Relaxed structures: Bi2O2Te

In Bi2O2Te, one Te atom in 5 was replaced by P, Br or I. All runs used one cell of 25 atoms, in which the atoms and the lattice relaxed.

Bi2O2Te (I4/mmm), relaxed in r2SCAN+D4:
{"group": "I4/mmm", "cell": {"a": 3.977, "c": 12.711}, "sites": [["Bi", "4e", 0, 0, 0.3464], ["O", "4d", 0, 0.5, 0.25], ["Te", "2a", 0, 0, 0]]}

P substituting for Te in Bi2O2Te (I4/mmm), 1 in 5, relaxed in r2SCAN:
25
Lattice="-3.9614 -8.005 0.0061 -7.9066 3.9945 0.0219 5.9502 2.0021 -6.5428" pbc="T T T"
Te -1.901 2.07 -6.489
Te -1.993 -1.991 -6.437
P -5.599 -2.012 -6.233
Bi -4.2 -3.851 -4.742
Bi -4.182 -0.201 -4.748
Bi -0.065 -4.028 -4.48
Bi -3.969 3.991 -4.457
Bi -0.038 0.024 -4.434
O -5.937 -3.983 -3.264
O -3.953 -2.007 -3.255
O 0.035 -1.993 -3.288
O 1.979 0.013 -3.269
O -1.873 -4.006 -3.189
O -7.891 -2.027 -3.243
O -5.943 -0.02 -3.238
O -1.866 -0.026 -3.17
O 0.005 1.911 -3.206
O -3.947 2.112 -3.206
Bi -2.068 -5.954 -2.077
Bi -5.93 -1.996 -2.052
Bi -2.005 -2.017 -2.077
Bi -2.016 1.932 -2.088
Bi -5.902 1.998 -2.064
Te -3.83 0.013 -0.051
Te -3.942 -4.069 0.001

P substituting for Te in Bi2O2Te (I4/mmm), 1 in 5, relaxed in PBEsol:
25
Lattice="-3.9349 -7.8796 0.0013 -7.87 3.9399 -0.0017 5.9018 1.9712 -6.3594" pbc="T T T"
Te 1.972 -2.001 -6.355
Te -1.986 -1.966 -6.339
Te -1.959 1.991 -6.35
P -5.631 -1.993 -6.224
Bi -4.05 -3.82 -4.531
Bi -4.077 -0.089 -4.519
Bi -0.015 -3.992 -4.408
Bi -0.03 0.019 -4.404
Bi -3.91 3.949 -4.423
O -5.904 -3.934 -3.169
O -1.935 -3.924 -3.165
O -7.863 -1.984 -3.166
O -3.936 -1.971 -3.161
O 0.016 -1.961 -3.195
O -5.919 -0.013 -3.167
O -1.947 -0.025 -3.176
O 1.961 0.017 -3.202
O -0.027 1.931 -3.169
O -3.935 2.017 -3.178
Bi -1.949 -1.983 -1.976
Bi -2.002 1.917 -1.992
Bi -2.068 -5.913 -1.946
Bi -5.92 -1.956 -1.943
Bi -5.925 2.046 -1.936
Te -3.896 0.01 -0.007

P substituting for Te in Bi2O2Te (I4/mmm), 1 in 5, relaxed in r2SCAN+D4:
25
Lattice="-3.9447 -7.9682 0.0105 -7.8752 3.977 0.0214 5.9273 1.9954 -6.4797" pbc="T T T"
Te -1.974 -1.98 -6.388
Te -1.905 2.049 -6.433
P -5.61 -2 -6.184
Bi -4.161 -3.834 -4.675
Bi -4.158 -0.193 -4.691
Bi -0.052 -4.016 -4.452
Bi -0.035 0.026 -4.414
Bi -3.94 3.977 -4.434
O 0.034 -1.983 -3.254
O -5.908 -3.969 -3.218
O -1.877 -3.981 -3.167
O -7.86 -2.013 -3.204
O -3.933 -1.998 -3.217
O -5.914 -0.017 -3.202
O -1.869 -0.025 -3.15
O 1.973 0.016 -3.24
O 0.001 1.916 -3.188
O -3.929 2.094 -3.18
Bi -2.001 1.925 -2.055
Bi -2.056 -5.932 -2.041
Bi -5.908 -1.983 -2.005
Bi -1.974 -2.005 -2.044
Bi -5.876 2.006 -2.028
Te -3.925 -4.042 0.009
Te -3.843 0.01 -0.029

P substituting for Te in Bi2O2Te (I4/mmm), 1 in 5, relaxed in HSE06:
25
Lattice="-3.9462 -7.9357 0.0056 -7.8844 3.9639 0.0064 5.921 1.9875 -6.5345" pbc="T T T"
Te 1.993 -2.044 -6.524
Te -1.923 2.052 -6.486
Te -1.986 -1.969 -6.438
P -5.645 -2.003 -6.218
Bi -4.188 -3.814 -4.761
Bi -4.186 -0.215 -4.784
Bi -0.055 -3.995 -4.471
Bi -3.942 3.973 -4.475
Bi -0.038 0.027 -4.43
O -5.916 -3.946 -3.278
O -3.942 -1.987 -3.264
O 0.031 -1.973 -3.282
O -5.93 -0.014 -3.252
O 1.966 0.016 -3.27
O -1.861 -3.972 -3.181
O -7.87 -2.006 -3.244
O -1.861 -0.02 -3.17
O 0.002 1.895 -3.195
O -3.938 2.114 -3.203
Bi -2.061 -5.905 -2.082
Bi -5.906 -1.972 -2.069
Bi -2.002 -1.993 -2.092
Bi -2.017 1.924 -2.098
Bi -5.877 2 -2.086
Te -3.855 0.014 -0.043

Br substituting for Te in Bi2O2Te (I4/mmm), 1 in 5, relaxed in r2SCAN:
{"group": "I4/m", "cell": {"a": 8.944, "c": 12.72}, "sites": [["Bi", "4e", 0, 0, 0.3466], ["Bi", "16i", 0.1051, 0.6956, 0.1545], ["Br", "2a", 0, 0, 0], ["O", "4d", 0, 0.5, 0.25], ["O", "16i", 0.0987, 0.2012, 0.2494], ["Te", "8h", 0.1026, 0.6981, 0.5]]}

Br substituting for Te in Bi2O2Te (I4/mmm), 1 in 5, relaxed in PBEsol:
{"group": "I4/m", "cell": {"a": 8.902, "c": 12.512}, "sites": [["Bi", "4e", 0, 0, 0.3487], ["Bi", "16i", 0.1042, 0.6962, 0.1526], ["Br", "2a", 0, 0, 0], ["O", "4d", 0, 0.5, 0.25], ["O", "16i", 0.0985, 0.2011, 0.249], ["Te", "8h", 0.1013, 0.6986, 0.5]]}

Br substituting for Te in Bi2O2Te (I4/mmm), 1 in 5, relaxed in r2SCAN+D4:
{"group": "I4/m", "cell": {"a": 8.92, "c": 12.626}, "sites": [["Bi", "4e", 0, 0, 0.3473], ["Bi", "16i", 0.1048, 0.6958, 0.1539], ["Br", "2a", 0, 0, 0], ["O", "4d", 0, 0.5, 0.25], ["O", "16i", 0.0987, 0.2014, 0.2492], ["Te", "8h", 0.102, 0.6987, 0.5]]}

Br substituting for Te in Bi2O2Te (I4/mmm), 1 in 5, relaxed in HSE06:
{"group": "I4/m", "cell": {"a": 8.886, "c": 12.724}, "sites": [["Bi", "4e", 0, 0, 0.3465], ["Bi", "16i", 0.1059, 0.6949, 0.1545], ["Br", "2a", 0, 0, 0], ["O", "4d", 0, 0.5, 0.25], ["O", "16i", 0.0989, 0.2012, 0.2496], ["Te", "8h", 0.1022, 0.6978, 0.5]]}

I substituting for Te in Bi2O2Te (I4/mmm), 1 in 5, relaxed in r2SCAN:
{"group": "I4/m", "cell": {"a": 8.971, "c": 12.811}, "sites": [["Bi", "4e", 0, 0, 0.3449], ["Bi", "16i", 0.1078, 0.6932, 0.155], ["I", "2a", 0, 0, 0], ["O", "4d", 0, 0.5, 0.25], ["O", "16i", 0.0991, 0.2011, 0.2489], ["Te", "8h", 0.1007, 0.6997, 0.5]]}

I substituting for Te in Bi2O2Te (I4/mmm), 1 in 5, relaxed in PBEsol:
{"group": "I4/m", "cell": {"a": 8.924, "c": 12.6}, "sites": [["Bi", "4e", 0, 0, 0.3469], ["Bi", "16i", 0.1063, 0.3059, 0.1532], ["I", "2a", 0, 0, 0], ["O", "4d", 0, 0.5, 0.25], ["O", "16i", 0.0986, 0.7991, 0.2484], ["Te", "8h", 0.1007, 0.3004, 0.5]]}

I substituting for Te in Bi2O2Te (I4/mmm), 1 in 5, relaxed in r2SCAN+D4:
{"group": "I4/m", "cell": {"a": 8.938, "c": 12.739}, "sites": [["Bi", "4e", 0, 0, 0.3454], ["Bi", "16i", 0.1076, 0.6933, 0.1544], ["I", "2a", 0, 0, 0], ["O", "4d", 0, 0.5, 0.25], ["O", "16i", 0.099, 0.2011, 0.2488], ["Te", "8h", 0.1007, 0.6997, 0.5]]}

I substituting for Te in Bi2O2Te (I4/mmm), 1 in 5, relaxed in HSE06:
{"group": "I4/m", "cell": {"a": 8.909, "c": 12.818}, "sites": [["Bi", "4e", 0, 0, 0.3456], ["Bi", "16i", 0.1083, 0.693, 0.1551], ["I", "2a", 0, 0, 0], ["O", "4d", 0, 0.5, 0.25], ["O", "16i", 0.0994, 0.2012, 0.2494], ["Te", "8h", 0.1003, 0.7, 0.5]]}
